Crystal record: AgPbCrF6 (P-31c)

The starting structure is that of LiCaAlF6 (P-31c), with Al replaced by Cr, Ca replaced by Pb, and Li replaced by Ag.

Method
VASP relaxed the atoms and the lattice in PBE+U, with PBE PAW potentials (F, Cr_pv, Ag, Pb_d), a 520 eV cutoff, Gaussian smearing of 0.05 eV, U = 3.7 eV on Cr d and 5×5×2 k-points along the computed cell's own vectors. r2SCAN was run once at that geometry, with no U, from the same starting spins. Its potential for Cr has the 3p shell in the core. The spins are collinear and spin–orbit coupling is left out, so no moment has an orbital part. An atom's moment is the part within a sphere round it, so the atoms' moments needn't add up to the cell's. In a test, such moments on V to Ni lay typically 0.2 to 0.4 μB from measured ordered moments. In a test, a search of spin orders like the one below ended with antiparallel spins for three in four known antiferromagnets, and with parallel ones for seven in eight ferromagnets.

Computing times, on virtual CPUs of a shared Intel Xeon server
Method | k-points | Work | Runs | Total CPU time
PBE+U (VASP) | 5×5×2 | 1 cell of 18 atoms, relaxed | 3 | 51 min
r2SCAN (VASP) | 5×5×2 | 1 cell of 18 atoms, fixed geometry | 1 | 3.4 h
A total includes any relaxation, mostly from another method's geometry, and further runs for band edges, spin states, other properties or references, whose cells and meshes can differ.

The PBE+U formation energy is against the pure elements, each relaxed by the same method but with no U on Cr. It includes the fitted corrections of Wang et al. (2021) that the Materials Project uses: −0.462 eV for each F and −1.999 eV for each Cr. In a test on known compounds, such values lay typically 0.05 eV per atom from measured enthalpies, and over 0.18 in one case of ten. It doesn't show whether the crystal is stable against other compounds.

Results
Net spin moment of the 18-atom cell: PBE+U gives 6.00 μB, r2SCAN gives 6.00 μB
Formation energy: PBE+U gives −2.536 eV/atom
Volume: PBE+U gives 16.46 Å³ per atom

In PBE+U the state given has parallel spins, and a gap at the computed k-points. Its spins started with sizes of 4 μB on Cr. The crystal was first relaxed from a start with parallel spins, and one other pattern of signs was then tried at that geometry. The first state is the one given. The other had antiparallel spins that cancel, and lay within 1 meV per atom of Cr of it, above or below. So small a difference leaves the true order open. The relaxation kept the symmetry of the atoms and their starting spins. Any distortions of under 0.02 Å were then averaged out.

Structure
The crystal is trigonal (P-31c). Its 18-atom cell in fractional coordinates:
a, b, c = 5.866, 5.866, 9.944 Å; α, β, γ = 90°, 90°, 120°
F 0.3864 0.0647 0.1376
F 0.6136 0.6783 0.6376
F 0.3217 0.9353 0.6376
F 0.0647 0.3864 0.6376
F 0.9353 0.6136 0.3624
F 0.9353 0.3217 0.1376
F 0.6783 0.6136 0.1376
F 0.6783 0.0647 0.3624
F 0.0647 0.6783 0.8624
F 0.3864 0.3217 0.3624
F 0.6136 0.9353 0.8624
F 0.3217 0.3864 0.8624
Cr 0.6667 0.3333 0.25
Cr 0.3333 0.6667 0.75
Ag 0.3333 0.6667 0.25
Ag 0.6667 0.3333 0.75
Pb 0 0 0
Pb 0 0 0.5

Spin moments in μB, in the same order of atoms:
PBE+U: 0.00 0.00 0.00 0.00 0.00 0.00 0.00 0.00 0.00 0.00 0.00 0.00 2.92 2.92 0.00 0.00 0.00 0.00
r2SCAN: 0.01 0.01 0.01 0.01 0.01 0.01 0.01 0.01 0.01 0.01 0.01 0.01 2.88 2.88 0.00 0.00 0.00 0.00